NbRu2Al3 (P4/mmm)

This crystal was built from NbNi2Al3 (P4/mmm) by replacing Ni by Ru.

We optimised the atoms and lattice with plane-wave r2SCAN in VASP, keeping the symmetry. We then ran RPA@r2SCAN (VASP) on the result. For comparison we relaxed it with PBEsol (VASP) and the machine-learned potential PET-OMat-S.

Computing times, on virtual CPUs of a shared Intel Xeon server
Method | k-points | One run
r2SCAN (VASP) | 13×13×4 | 5.3 min on 1 CPU
PBEsol (VASP) | 13×13×4 | 1.7 min on 1 CPU
rMS-RPBEl (VASP) | 13×13×4 | 3.4 min on 2 CPUs
RPA@r2SCAN (VASP) | n/a | 69 min on 16 CPUs
PET-OMat-S | n/a | under 1 s on 1 CPU
One run is the wall time to compute the 6-atom cell from scratch, at fixed geometry with those k-points, plus any analysis of its bands, orbitals and charges, which differs between methods. The RPA's time for a cell covers about twenty starts of its program, on the primitive cell and several k-meshes, which count as one run.

The RPA's numerical error is about 5 meV per atom in a crystal with a clear gap and 15 in one without, or at times three times that, so it doesn't resolve smaller differences. The density of states is a broadened average over interpolated bands, and can be 20% or more from the value at the Fermi level itself.

The crystal is tetragonal (P4/mmm). Its primitive cell in extended XYZ format, in Å:
6
Lattice="2.9827 0 0 0 2.9827 0 0 0 9.711" pbc="T T T"
Al 1.491 1.491 4.855
Al 1.491 1.491 1.972
Al 1.491 1.491 7.739
Ru 0 0 3.35
Ru 0 0 6.361
Nb 0 0 0

Property | r2SCAN | PBEsol | RPA@r2SCAN | PET-OMat-S
Formation energy (eV/atom) | −0.625 | −0.531 | −0.549 | −0.543
Volume per atom (Å³) | 14.40 | 14.25 | n/a | 14.72
Bulk modulus (GPa) | 189 | 189 | n/a | 172
Density of states at E_F (states/eV per atom) | 0.67 | 0.73 | n/a | n/a
Shear modulus (GPa) | 107 | 103 | n/a | 95
Debye temperature from elasticity (K) | 525 | 514 | n/a | 496
Highest phonon at Γ (cm⁻¹) | n/a | 350 | n/a | 355

It has no band gap in r2SCAN, and the states at the Fermi level are mainly Ru d and Nb d.

At 0 K, PBEsol finds no imaginary vibration at the zone centre.